Relaxed structures: In4P2AsSb

In In4P2AsSb, every As atom was replaced by N or Bi. Each began in the structure of In4P2AsSb, and the atoms and the lattice relaxed within its symmetry.

In4P2AsSb (Pmm2), relaxed in r2SCAN (VASP):
{"group": "Pmm2", "cell": {"a": 4.324, "b": 8.654, "c": 6.11}, "sites": [["As", "1d", 0.5, 0.5, 0], ["In", "1a", 0, 0, 0.2839], ["In", "1b", 0, 0.5, 0.2496], ["In", "2h", 0.5, 0.262, 0.7337], ["P", "2g", 0, 0.2577, 0.4997], ["Sb", "1c", 0.5, 0, 0.9997]]}

In4P2AsSb (Pmm2), relaxed in revTPSS (VASP):
{"group": "Pmm2", "cell": {"a": 4.327, "b": 8.678, "c": 6.124}, "sites": [["As", "1d", 0.5, 0.5, 0], ["In", "1a", 0, 0, 0.2844], ["In", "1b", 0, 0.5, 0.2495], ["In", "2h", 0.5, 0.2619, 0.7341], ["P", "2g", 0, 0.2576, 0.4995], ["Sb", "1c", 0.5, 0, 0.999]]}

In4P2AsSb (Pmm2), relaxed in LDA (SIESTA):
{"group": "Pmm2", "cell": {"a": 4.276, "b": 8.574, "c": 6.05}, "sites": [["As", "1d", 0.5, 0.5, 0], ["In", "1a", 0, 0, 0.2842], ["In", "1b", 0, 0.5, 0.2498], ["In", "2h", 0.5, 0.2618, 0.734], ["P", "2g", 0, 0.2575, 0.4995], ["Sb", "1c", 0.5, 0, 0.999]]}

In4P2NSb (Pmm2), relaxed in r2SCAN (VASP):
{"group": "Pmm2", "cell": {"a": 4.11, "b": 8.376, "c": 5.731}, "sites": [["In", "1a", 0, 0, 0.315], ["In", "1b", 0, 0.5, 0.184], ["In", "2h", 0.5, 0.2941, 0.7594], ["N", "1d", 0.5, 0.5, 0.9941], ["P", "2g", 0, 0.2768, 0.4958], ["Sb", "1c", 0.5, 0, 0.9966]]}

In4P2NSb (Pmm2), relaxed in PBEsol (VASP):
{"group": "Pmm2", "cell": {"a": 4.071, "b": 8.333, "c": 5.727}, "sites": [["In", "1a", 0, 0, 0.3189], ["In", "1b", 0, 0.5, 0.181], ["In", "2h", 0.5, 0.2946, 0.7598], ["N", "1d", 0.5, 0.5, 0.9947], ["P", "2g", 0, 0.2777, 0.495], ["Sb", "1c", 0.5, 0, 0.9958]]}

In4P2BiSb (Pmm2), relaxed in r2SCAN (VASP):
{"group": "Pmm2", "cell": {"a": 4.423, "b": 8.867, "c": 6.305}, "sites": [["Bi", "1d", 0.5, 0.5, 0.9986], ["In", "1a", 0, 0, 0.2719], ["In", "1b", 0, 0.5, 0.2852], ["In", "2h", 0.5, 0.245, 0.7221], ["P", "2g", 0, 0.247, 0.4998], ["Sb", "1c", 0.5, 0, 0.0006]]}

In4P2BiSb (Pmm2), relaxed in PBEsol (VASP):
{"group": "Pmm2", "cell": {"a": 4.402, "b": 8.826, "c": 6.268}, "sites": [["Bi", "1d", 0.5, 0.5, 0.9985], ["In", "1a", 0, 0, 0.2723], ["In", "1b", 0, 0.5, 0.2859], ["In", "2h", 0.5, 0.2449, 0.7216], ["P", "2g", 0, 0.2469, 0.4997], ["Sb", "1c", 0.5, 0, 0.0006]]}

In4P2BiSb (Pmm2), relaxed in revTPSS (VASP):
{"group": "Pmm2", "cell": {"a": 4.431, "b": 8.886, "c": 6.3}, "sites": [["Bi", "1d", 0.5, 0.5, 0.9984], ["In", "1a", 0, 0, 0.2713], ["In", "1b", 0, 0.5, 0.2854], ["In", "2h", 0.5, 0.2448, 0.7223], ["P", "2g", 0, 0.2468, 0.4997], ["Sb", "1c", 0.5, 0, 0.0007]]}

In4P2BiSb (Pmm2), relaxed in LDA (SIESTA):
{"group": "Pmm2", "cell": {"a": 4.376, "b": 8.774, "c": 6.225}, "sites": [["Bi", "1d", 0.5, 0.5, 0.9986], ["In", "1a", 0, 0, 0.2713], ["In", "1b", 0, 0.5, 0.2853], ["In", "2h", 0.5, 0.2449, 0.7224], ["P", "2g", 0, 0.2469, 0.4997], ["Sb", "1c", 0.5, 0, 0.0005]]}
